Relaxed structures from a DFT study of As on Ba's site in BaTiO3 (R3m)

They can include metastable forms and reference structures, such as a clean host or a free molecule. Learned potentials proposed many of the starting structures, and made any amorphous part.

A periodic cell (AsBa11O36Ti12, charge +3), relaxed in DD-RSH-CAM:
60
Lattice="-5.6797 6.5584 -4.6628 2.8399 8.198 4.6628 5.6797 6.5584 -4.6628" pbc="T T T"
O 1.218 12.435 -7.279
O -0.007 14.508 -7.289
Ba 0.058 9.835 -6.97
O 2.804 9.888 -6.971
O -2.874 9.781 -6.922
Ti 3.052 8.117 -5.719
Ti -0.109 13.061 -5.582
O 1.283 13.858 -4.78
O 4.12 9.061 -4.669
O -0.037 11.463 -4.664
O -3.254 6.589 -4.585
Ba 0.058 6.591 -4.583
O 2.821 6.559 -4.607
O -1.588 8.941 -4.623
O 1.308 9.045 -4.56
Ba -2.843 11.468 -4.574
Ba 2.837 11.535 -4.629
Ba 0.071 16.42 -4.63
O 1.385 18.837 -4.594
O 4.204 13.938 -4.534
O 2.82 16.311 -4.483
As -4.652 7.156 -3.759
Ti 3.07 5.003 -3.525
Ti 5.574 10.038 -3.451
Ti 0.152 9.825 -3.419
Ti 3.041 14.84 -3.406
O -1.585 5.756 -2.372
O 6.949 10.512 -2.408
Ba 0.074 3.297 -2.304
O 4.145 5.663 -2.279
O 1.311 5.768 -2.257
O -0.013 8.207 -2.255
Ba 2.848 8.195 -2.278
O 1.347 10.634 -2.335
O 4.224 10.595 -2.295
O -2.832 13.086 -2.29
Ba 0.035 13.133 -2.267
Ba 5.778 13.167 -2.276
O 4.249 15.539 -2.263
O -1.499 10.715 -2.224
O 2.827 13.032 -2.239
O 1.384 15.526 -2.199
Ba -2.608 8.391 -2.044
Ti 0.16 16.476 -1.259
Ti 0.156 6.605 -1.141
Ti 2.948 11.592 -1.123
Ti -2.662 11.707 -1.11
O -0.036 4.846 0.019
O 1.337 7.31 0.006
O 4.236 7.353 -0.01
Ba 0.073 9.84 0.038
O -1.4 12.242 0.02
O 4.208 12.245 -0.023
O 1.183 2.098 0.063
O 2.813 9.759 0.087
O 1.404 12.326 0.051
Ti 0.155 12.953 1.247
Ti 2.931 8.344 1.291
O 4.269 9 2.241
O 1.408 9.061 2.386

A periodic cell (AsBa11O36Ti12, charge +2, net moment 1 μB), relaxed in DD-RSH-CAM:
60
Lattice="-5.6797 6.5584 -4.6628 2.8399 8.198 4.6628 5.6797 6.5584 -4.6628" pbc="T T T"
O 1.268 12.45 -7.213
O 0.042 14.546 -7.22
Ba 0.058 9.858 -6.979
O 2.793 9.901 -6.972
O -2.884 9.776 -6.893
Ti -2.689 8.282 -5.855
Ti 3.04 8.12 -5.732
Ti -0.038 13.098 -5.597
O 4.121 9.037 -4.68
O -0.01 11.48 -4.674
O -1.417 13.922 -4.684
O 1.316 13.876 -4.701
Ba 0.055 6.58 -4.604
O 2.8 6.555 -4.62
O -1.537 8.975 -4.618
O 1.315 9.043 -4.565
Ba -2.817 11.49 -4.595
Ba 2.863 11.509 -4.617
Ba 0.059 16.423 -4.599
O -3.197 6.611 -4.541
O -4.442 8.704 -4.549
O 4.197 13.931 -4.547
O 2.803 16.309 -4.501
As -4.832 7.043 -3.897
Ti 3.06 5.008 -3.527
Ti -2.698 4.805 -3.399
Ti 0.144 9.823 -3.436
Ti 5.65 10 -3.423
Ti 3.016 14.834 -3.444
O 6.977 10.566 -2.363
Ba 0.069 3.285 -2.281
O -1.538 5.737 -2.342
O 4.144 5.669 -2.297
O 1.319 5.767 -2.266
O -0.02 8.197 -2.269
Ba 2.882 8.195 -2.285
O 1.344 10.626 -2.335
O 4.242 10.584 -2.285
O -2.843 13.083 -2.315
Ba 5.763 13.164 -2.29
O 4.223 15.535 -2.281
O -1.505 10.711 -2.239
O 2.829 13.016 -2.237
Ba 0.027 13.144 -2.246
O 1.362 15.534 -2.174
Ba -2.683 8.336 -2.128
Ti 0.148 6.61 -1.165
Ti 2.951 11.571 -1.125
Ti -2.681 11.688 -1.137
O -0.01 4.82 0.039
O 1.333 7.312 -0.007
Ba 0.047 9.854 0.026
O -1.432 12.242 0.006
O 4.198 12.237 -0.014
O 2.802 9.761 0.077
O 1.384 12.341 0.058
O 7.043 12.274 0.068
Ti 2.924 8.336 1.284
O 4.241 8.995 2.25
O 1.386 9.058 2.361

A periodic cell (AsBa11O36Ti12, charge +1), relaxed in DD-RSH-CAM:
60
Lattice="-5.6797 6.5584 -4.6628 2.8399 8.198 4.6628 5.6797 6.5584 -4.6628" pbc="T T T"
O -2.821 9.855 -6.959
Ba -0.103 9.869 -6.983
O 1.421 17.192 -6.96
O 2.839 9.808 -6.927
O -1.358 12.3 -6.855
O 1.466 12.273 -6.938
O 0.038 14.706 -6.866
Ti -0.007 13.128 -6.006
Ti 2.599 8.35 -5.893
Ti -3.045 8.166 -5.766
As 4.837 7.044 -4.955
O -4.162 9.009 -4.651
O 1.471 18.77 -4.661
O -2.794 6.525 -4.602
Ba -0.061 6.572 -4.624
O 3.13 6.562 -4.61
O 4.394 8.767 -4.619
O -1.344 9.028 -4.572
O 1.484 8.988 -4.622
O 0.036 11.42 -4.568
Ba 2.81 11.529 -4.608
O 1.485 13.931 -4.575
O 2.869 16.324 -4.572
Ti -0.148 9.925 -3.519
Ti 2.69 14.839 -3.519
Ti 2.727 4.831 -3.383
Ti 5.713 9.969 -3.381
Ba -0.061 3.318 -2.304
O 1.52 5.725 -2.337
Ba -2.872 8.246 -2.304
Ba 2.812 8.217 -2.292
O -1.352 10.621 -2.306
O 4.331 10.574 -2.34
O -2.828 13.034 -2.266
Ba -0.045 13.139 -2.347
Ba 5.628 13.137 -2.303
O 1.482 15.533 -2.318
O -1.342 15.609 -2.263
O -1.36 5.766 -2.244
O 0.04 8.134 -2.229
O 1.494 10.666 -2.218
O 2.872 13.037 -2.221
O 4.314 15.577 -2.247
Ti -0.15 6.642 -1.186
Ti 2.677 11.557 -1.162
Ti -2.915 11.663 -1.115
Ba 2.817 4.938 0.036
O -1.35 7.327 0.028
Ba -0.042 9.842 -0.014
Ba 5.643 9.851 0.031
O 1.44 12.29 0.031
O 0.008 4.798 0.082
O 1.473 7.412 0.147
O 4.231 7.405 0.093
O 2.834 9.801 0.147
O -1.375 12.281 0.06
O 4.348 12.358 0.094
Ti 2.872 8.183 1.053
Ti -0.192 13.22 1.082
O 1.528 8.959 2.645
